MgCd3Hg2S6 (P3m1)

MgCd3Hg2S6 was built from MgCd3Hg2Te6 (P3m1; itself made from CdTe by substitution) by replacing Te by S.

HSE06: hybrid DFT (our DFT code), gave the structure
r2SCAN: meta-GGA DFT (our DFT code), relaxed for itself
r2SCAN+D3(BJ)-ATM+SOC: meta-GGA DFT (our DFT code), relaxed for itself

Computing times, on virtual CPUs of a shared AMD EPYC server
Method | k-points | One run
HSE06 (our DFT code) | 7×7×1 | 85 s on 2 CPUs
r2SCAN (our DFT code) | 7×7×1 | 43 s on 1 CPU
r2SCAN+D3(BJ)-ATM+SOC (our DFT code) | 7×7×1 | 60 s on 2 CPUs
HISS+SOC (our DFT code) | 4×4×1 | 3.6 min on 4 CPUs
One run is the wall time to compute the 12-atom cell from scratch, at fixed geometry with those k-points, plus any analysis of its bands, orbitals and charges, which differs between methods. Semilocal runs correct the energies, forces and stresses of HISS+SOC (our DFT code) for a coarse k-mesh, and a single run's time leaves them out.

The formation energy's elemental references include the S8 molecule.

The crystal is trigonal (P3m1). Its primitive cell in POSCAR format:
MgCd3Hg2S6
1.0
3.5982 0 -2.0774
-3.5982 0 -2.0774
0 20.2238 0
Mg Cd S Hg
1 3 6 2
Direct
0.3333 0.6667 0.6655
0.3333 0.6667 0.9964
0.6667 0.3333 0.5049
0.6667 0.3333 0.8286
0.3333 0.6667 0.123
0.6667 0.3333 0.293
0.3333 0.6667 0.4632
0.6667 0.3333 0.6312
0.3333 0.6667 0.7869
0.6667 0.3333 0.9549
0.6667 0.3333 0.1661
0.3333 0.6667 0.3362

At 0 K, HSE06 finds no imaginary vibration at the zone centre.

Property | HSE06 | r2SCAN | r2SCAN+D3(BJ)-ATM+SOC
Band gap (eV) | 1.34 | 0.79 | 0.78
Formation energy (eV/atom) | −0.735 | −0.764 | −0.803
Volume per atom (Å³) | 25.20 | 25.17 | 24.76
Harmonic-mean electron mass (m_e) | n/a | 0.127 | 0.130
Harmonic-mean hole mass (m_e) | n/a | 0.33 | 0.44
Highest TO phonon at Γ (cm⁻¹) | 366 | 365 | n/a

In HSE06 the gap is direct. The hybrid HISS+SOC in our DFT code disagrees on the band gap, giving 1.79 eV. All-electron PBEsol in the program FLEUR disagrees on the band gap, giving 0.36 eV.